Relaxed structures: Ir3Si

The amount of Ge in Ir3Si was varied, by putting it in place of one Si atom in cells of 32 and 16 atoms. In each cell the atoms and the lattice relaxed.

Ir3Si (I4/mcm), relaxed in r2SCAN (our DFT code):
{"group": "I4/mcm", "cell": {"a": 5.244, "c": 7.979}, "sites": [["Ir", "4a", 0, 0, 0.25], ["Ir", "8h", 0.184, 0.316, 0.5], ["Si", "4b", 0, 0.5, 0.25]]}

Ir3Si (I4/mcm), relaxed in optPBE-vdW (VASP):
{"group": "I4/mcm", "cell": {"a": 5.31, "c": 8.075}, "sites": [["Ir", "4a", 0, 0, 0.25], ["Ir", "8h", 0.1837, 0.3163, 0.5], ["Si", "4b", 0, 0.5, 0.25]]}

Ir3Si (I4/mcm), relaxed in r2SCAN+rVV10 (VASP):
{"group": "I4/mcm", "cell": {"a": 5.244, "c": 7.987}, "sites": [["Ir", "4a", 0, 0, 0.25], ["Ir", "8h", 0.1843, 0.3157, 0.5], ["Si", "4b", 0, 0.5, 0.25]]}

Ir3Si (I4/mcm), relaxed in HISS (our DFT code):
{"group": "I4/mcm", "cell": {"a": 5.196, "c": 7.916}, "sites": [["Ir", "4a", 0, 0, 0.25], ["Ir", "8h", 0.1834, 0.3166, 0.5], ["Si", "4b", 0, 0.5, 0.25]]}

Ir3Si (I4/mcm), relaxed in HSE06 (our DFT code):
{"group": "I4/mcm", "cell": {"a": 5.216, "c": 7.955}, "sites": [["Ir", "4a", 0, 0, 0.25], ["Ir", "8h", 0.1836, 0.3164, 0.5], ["Si", "4b", 0, 0.5, 0.25]]}

Ge substituting for Si in Ir3Si (I4/mcm), 12.5% Ge, relaxed in r2SCAN (our DFT code):
{"group": "I-4m2", "cell": {"a": 7.423, "c": 16.011}, "sites": [["Ge", "2d", 0, 0.5, 0.75], ["Ir", "8g", 0.2496, 0.2496, 0], ["Ir", "8h", 0.2472, 0.2528, 0.25], ["Ir", "8i", 0, 0.1836, 0.8752], ["Ir", "8i", 0, 0.1839, 0.3753], ["Ir", "8i", 0, 0.3144, 0.6228], ["Ir", "8i", 0, 0.3162, 0.1246], ["Si", "2a", 0, 0, 0], ["Si", "2b", 0, 0, 0.5], ["Si", "2c", 0, 0.5, 0.25], ["Si", "4e", 0, 0, 0.25], ["Si", "4f", 0, 0.5, 0.0005]]}

Ge substituting for Si in Ir3Si (I4/mcm), 12.5% Ge, relaxed in PBEsol (our DFT code):
{"group": "I-4m2", "cell": {"a": 7.391, "c": 15.998}, "sites": [["Ge", "2d", 0, 0.5, 0.75], ["Ir", "8g", 0.2496, 0.2496, 0], ["Ir", "8h", 0.2473, 0.2527, 0.25], ["Ir", "8i", 0, 0.1849, 0.8752], ["Ir", "8i", 0, 0.1852, 0.3753], ["Ir", "8i", 0, 0.3132, 0.6229], ["Ir", "8i", 0, 0.3149, 0.1246], ["Si", "2a", 0, 0, 0], ["Si", "2b", 0, 0, 0.5], ["Si", "2c", 0, 0.5, 0.25], ["Si", "4e", 0, 0, 0.2501], ["Si", "4f", 0, 0.5, 0.0005]]}

Ge substituting for Si in Ir3Si (I4/mcm), 12.5% Ge, relaxed in optPBE-vdW (VASP):
{"group": "I-4m2", "cell": {"a": 7.515, "c": 16.212}, "sites": [["Ge", "2d", 0, 0.5, 0.75], ["Ir", "8g", 0.2495, 0.2495, 0], ["Ir", "8h", 0.2471, 0.2529, 0.25], ["Ir", "8i", 0, 0.1834, 0.8751], ["Ir", "8i", 0, 0.1837, 0.3753], ["Ir", "8i", 0, 0.3145, 0.6226], ["Ir", "8i", 0, 0.3164, 0.1246], ["Si", "2a", 0, 0, 0], ["Si", "2b", 0, 0, 0.5], ["Si", "2c", 0, 0.5, 0.25], ["Si", "4e", 0, 0, 0.2501], ["Si", "4f", 0, 0.5, 0.0006]]}

Ge substituting for Si in Ir3Si (I4/mcm), 12.5% Ge, relaxed in HISS (our DFT code):
{"group": "I-4m2", "cell": {"a": 7.355, "c": 15.877}, "sites": [["Ge", "2d", 0, 0.5, 0.75], ["Ir", "8g", 0.2495, 0.2495, 0], ["Ir", "8h", 0.2478, 0.2522, 0.25], ["Ir", "8i", 0, 0.1832, 0.8753], ["Ir", "8i", 0, 0.1833, 0.3754], ["Ir", "8i", 0, 0.3147, 0.6227], ["Ir", "8i", 0, 0.3164, 0.1249], ["Si", "2a", 0, 0, 0], ["Si", "2b", 0, 0, 0.5], ["Si", "2c", 0, 0.5, 0.25], ["Si", "4e", 0, 0, 0.25], ["Si", "4f", 0, 0.5, 0.0007]]}

Ge substituting for Si in Ir3Si (I4/mcm), 12.5% Ge, relaxed in HSE06 (our DFT code):
{"group": "I-4m2", "cell": {"a": 7.383, "c": 15.964}, "sites": [["Ge", "2d", 0, 0.5, 0.75], ["Ir", "8g", 0.2496, 0.2496, 0], ["Ir", "8h", 0.2475, 0.2525, 0.25], ["Ir", "8i", 0, 0.1833, 0.8753], ["Ir", "8i", 0, 0.1835, 0.3754], ["Ir", "8i", 0, 0.3146, 0.6227], ["Ir", "8i", 0, 0.3163, 0.1248], ["Si", "2a", 0, 0, 0], ["Si", "2b", 0, 0, 0.5], ["Si", "2c", 0, 0.5, 0.25], ["Si", "4e", 0, 0, 0.25], ["Si", "4f", 0, 0.5, 0.0007]]}

Ge substituting for Si in Ir3Si (I4/mcm), 25% Ge, relaxed in r2SCAN (our DFT code):
{"group": "P-42m", "cell": {"a": 5.254, "c": 8.03}, "sites": [["Ge", "1c", 0, 0, 0.5], ["Ir", "2e", 0, 0.5, 0], ["Ir", "2f", 0, 0.5, 0.5], ["Ir", "4n", 0.1856, 0.1856, 0.755], ["Ir", "4n", 0.3163, 0.3163, 0.249], ["Si", "1a", 0, 0, 0], ["Si", "1b", 0.5, 0.5, 0.5], ["Si", "1d", 0.5, 0.5, 0]]}

Ge substituting for Si in Ir3Si (I4/mcm), 25% Ge, relaxed in PBEsol (our DFT code):
{"group": "P-42m", "cell": {"a": 5.232, "c": 8.021}, "sites": [["Ge", "1c", 0, 0, 0.5], ["Ir", "2e", 0, 0.5, 0], ["Ir", "2f", 0, 0.5, 0.5], ["Ir", "4n", 0.1868, 0.1868, 0.7548], ["Ir", "4n", 0.315, 0.315, 0.2491], ["Si", "1a", 0, 0, 0], ["Si", "1b", 0.5, 0.5, 0.5], ["Si", "1d", 0.5, 0.5, 0]]}

Ge substituting for Si in Ir3Si (I4/mcm), 25% Ge, relaxed in optPBE-vdW (VASP):
{"group": "P-42m", "cell": {"a": 5.319, "c": 8.131}, "sites": [["Ge", "1c", 0, 0, 0.5], ["Ir", "2e", 0, 0.5, 0], ["Ir", "2f", 0, 0.5, 0.5], ["Ir", "4n", 0.1855, 0.1855, 0.7554], ["Ir", "4n", 0.3164, 0.3164, 0.2491], ["Si", "1a", 0, 0, 0], ["Si", "1b", 0.5, 0.5, 0.5], ["Si", "1d", 0.5, 0.5, 0]]}

Ge substituting for Si in Ir3Si (I4/mcm), 25% Ge, relaxed in r2SCAN+rVV10 (VASP):
{"group": "P-42m", "cell": {"a": 5.254, "c": 8.036}, "sites": [["Ge", "1c", 0, 0, 0.5], ["Ir", "2e", 0, 0.5, 0], ["Ir", "2f", 0, 0.5, 0.5], ["Ir", "4n", 0.1859, 0.1859, 0.7548], ["Ir", "4n", 0.3159, 0.3159, 0.249], ["Si", "1a", 0, 0, 0], ["Si", "1b", 0.5, 0.5, 0.5], ["Si", "1d", 0.5, 0.5, 0]]}

Ge substituting for Si in Ir3Si (I4/mcm), 25% Ge, relaxed in HISS (our DFT code):
{"group": "P-42m", "cell": {"a": 5.205, "c": 7.966}, "sites": [["Ge", "1c", 0, 0, 0.5], ["Ir", "2e", 0, 0.5, 0], ["Ir", "2f", 0, 0.5, 0.5], ["Ir", "4n", 0.1857, 0.1857, 0.7547], ["Ir", "4n", 0.3169, 0.3169, 0.2488], ["Si", "1a", 0, 0, 0], ["Si", "1b", 0.5, 0.5, 0.5], ["Si", "1d", 0.5, 0.5, 0]]}

Ge substituting for Si in Ir3Si (I4/mcm), 25% Ge, relaxed in HSE06 (our DFT code):
{"group": "P-42m", "cell": {"a": 5.225, "c": 8.007}, "sites": [["Ge", "1c", 0, 0, 0.5], ["Ir", "2e", 0, 0.5, 0], ["Ir", "2f", 0, 0.5, 0.5], ["Ir", "4n", 0.1857, 0.1857, 0.7549], ["Ir", "4n", 0.3166, 0.3166, 0.2488], ["Si", "1a", 0, 0, 0], ["Si", "1b", 0.5, 0.5, 0.5], ["Si", "1d", 0.5, 0.5, 0]]}
